Relaxed structures: Zn8S5Te3

In Zn8S5Te3, every Zn atom was replaced by Cd or Hg. Each began in the structure of Zn8S5Te3, and the atoms and the lattice relaxed within its symmetry.

Zn8S5Te3 (P3m1), relaxed in PBEsol:
{"group": "P3m1", "cell": {"a": 3.976, "c": 26.1}, "sites": [["S", "1b", "1/3", "2/3", 0.3633], ["S", "1b", "1/3", "2/3", 0.5941], ["S", "1b", "1/3", "2/3", 0.825], ["S", "1c", "2/3", "1/3", 0.4787], ["S", "1c", "2/3", "1/3", 0.7096], ["Te", "1b", "1/3", "2/3", 0.0923], ["Te", "1c", "2/3", "1/3", 0.233], ["Te", "1c", "2/3", "1/3", 0.9515], ["Zn", "1b", "1/3", "2/3", 0.2749], ["Zn", "1b", "1/3", "2/3", 0.5048], ["Zn", "1b", "1/3", "2/3", 0.7356], ["Zn", "1b", "1/3", "2/3", 0.9931], ["Zn", "1c", "2/3", "1/3", 0.1338], ["Zn", "1c", "2/3", "1/3", 0.3893], ["Zn", "1c", "2/3", "1/3", 0.6202], ["Zn", "1c", "2/3", "1/3", 0.8508]]}

Zn8S5Te3 (P3m1), relaxed in r2SCAN+D3(BJ):
{"group": "P3m1", "cell": {"a": 3.982, "c": 26.126}, "sites": [["S", "1b", "1/3", "2/3", 0.3632], ["S", "1b", "1/3", "2/3", 0.5941], ["S", "1b", "1/3", "2/3", 0.825], ["S", "1c", "2/3", "1/3", 0.4786], ["S", "1c", "2/3", "1/3", 0.7096], ["Te", "1b", "1/3", "2/3", 0.0924], ["Te", "1c", "2/3", "1/3", 0.233], ["Te", "1c", "2/3", "1/3", 0.9516], ["Zn", "1b", "1/3", "2/3", 0.2748], ["Zn", "1b", "1/3", "2/3", 0.5048], ["Zn", "1b", "1/3", "2/3", 0.7357], ["Zn", "1b", "1/3", "2/3", 0.9931], ["Zn", "1c", "2/3", "1/3", 0.1337], ["Zn", "1c", "2/3", "1/3", 0.3893], ["Zn", "1c", "2/3", "1/3", 0.6202], ["Zn", "1c", "2/3", "1/3", 0.8509]]}

Cd8S5Te3 (P3m1), relaxed in PBEsol:
{"group": "P3m1", "cell": {"a": 4.293, "c": 28.066}, "sites": [["Cd", "1b", "1/3", "2/3", 0.2749], ["Cd", "1b", "1/3", "2/3", 0.5047], ["Cd", "1b", "1/3", "2/3", 0.7348], ["Cd", "1b", "1/3", "2/3", 0.9926], ["Cd", "1c", "2/3", "1/3", 0.1339], ["Cd", "1c", "2/3", "1/3", 0.3896], ["Cd", "1c", "2/3", "1/3", 0.6198], ["Cd", "1c", "2/3", "1/3", 0.8499], ["S", "1b", "1/3", "2/3", 0.3643], ["S", "1b", "1/3", "2/3", 0.595], ["S", "1b", "1/3", "2/3", 0.8253], ["S", "1c", "2/3", "1/3", 0.4798], ["S", "1c", "2/3", "1/3", 0.7102], ["Te", "1b", "1/3", "2/3", 0.0918], ["Te", "1c", "2/3", "1/3", 0.2328], ["Te", "1c", "2/3", "1/3", 0.9506]]}

Cd8S5Te3 (P3m1), relaxed in r2SCAN+D3(BJ):
{"group": "P3m1", "cell": {"a": 4.316, "c": 28.112}, "sites": [["Cd", "1b", "1/3", "2/3", 0.275], ["Cd", "1b", "1/3", "2/3", 0.5045], ["Cd", "1b", "1/3", "2/3", 0.7346], ["Cd", "1b", "1/3", "2/3", 0.9924], ["Cd", "1c", "2/3", "1/3", 0.1337], ["Cd", "1c", "2/3", "1/3", 0.3896], ["Cd", "1c", "2/3", "1/3", 0.6196], ["Cd", "1c", "2/3", "1/3", 0.85], ["S", "1b", "1/3", "2/3", 0.3649], ["S", "1b", "1/3", "2/3", 0.595], ["S", "1b", "1/3", "2/3", 0.8251], ["S", "1c", "2/3", "1/3", 0.48], ["S", "1c", "2/3", "1/3", 0.7101], ["Te", "1b", "1/3", "2/3", 0.0919], ["Te", "1c", "2/3", "1/3", 0.2332], ["Te", "1c", "2/3", "1/3", 0.9506]]}

Hg8S5Te3 (P3m1), relaxed in PBEsol:
{"group": "P3m1", "cell": {"a": 4.318, "c": 28.303}, "sites": [["Hg", "1b", "1/3", "2/3", 0.2741], ["Hg", "1b", "1/3", "2/3", 0.5039], ["Hg", "1b", "1/3", "2/3", 0.7352], ["Hg", "1b", "1/3", "2/3", 0.9939], ["Hg", "1c", "2/3", "1/3", 0.1342], ["Hg", "1c", "2/3", "1/3", 0.3883], ["Hg", "1c", "2/3", "1/3", 0.6196], ["Hg", "1c", "2/3", "1/3", 0.8516], ["S", "1b", "1/3", "2/3", 0.363], ["S", "1b", "1/3", "2/3", 0.5946], ["S", "1b", "1/3", "2/3", 0.8263], ["S", "1c", "2/3", "1/3", 0.4789], ["S", "1c", "2/3", "1/3", 0.7105], ["Te", "1b", "1/3", "2/3", 0.092], ["Te", "1c", "2/3", "1/3", 0.2319], ["Te", "1c", "2/3", "1/3", 0.952]]}

Hg8S5Te3 (P3m1), relaxed in r2SCAN+D3(BJ):
{"group": "P3m1", "cell": {"a": 4.334, "c": 28.414}, "sites": [["Hg", "1b", "1/3", "2/3", 0.2739], ["Hg", "1b", "1/3", "2/3", 0.5041], ["Hg", "1b", "1/3", "2/3", 0.7353], ["Hg", "1b", "1/3", "2/3", 0.9939], ["Hg", "1c", "2/3", "1/3", 0.1342], ["Hg", "1c", "2/3", "1/3", 0.3885], ["Hg", "1c", "2/3", "1/3", 0.6198], ["Hg", "1c", "2/3", "1/3", 0.8517], ["S", "1b", "1/3", "2/3", 0.363], ["S", "1b", "1/3", "2/3", 0.5947], ["S", "1b", "1/3", "2/3", 0.8262], ["S", "1c", "2/3", "1/3", 0.4789], ["S", "1c", "2/3", "1/3", 0.7105], ["Te", "1b", "1/3", "2/3", 0.0919], ["Te", "1c", "2/3", "1/3", 0.2319], ["Te", "1c", "2/3", "1/3", 0.9518]]}
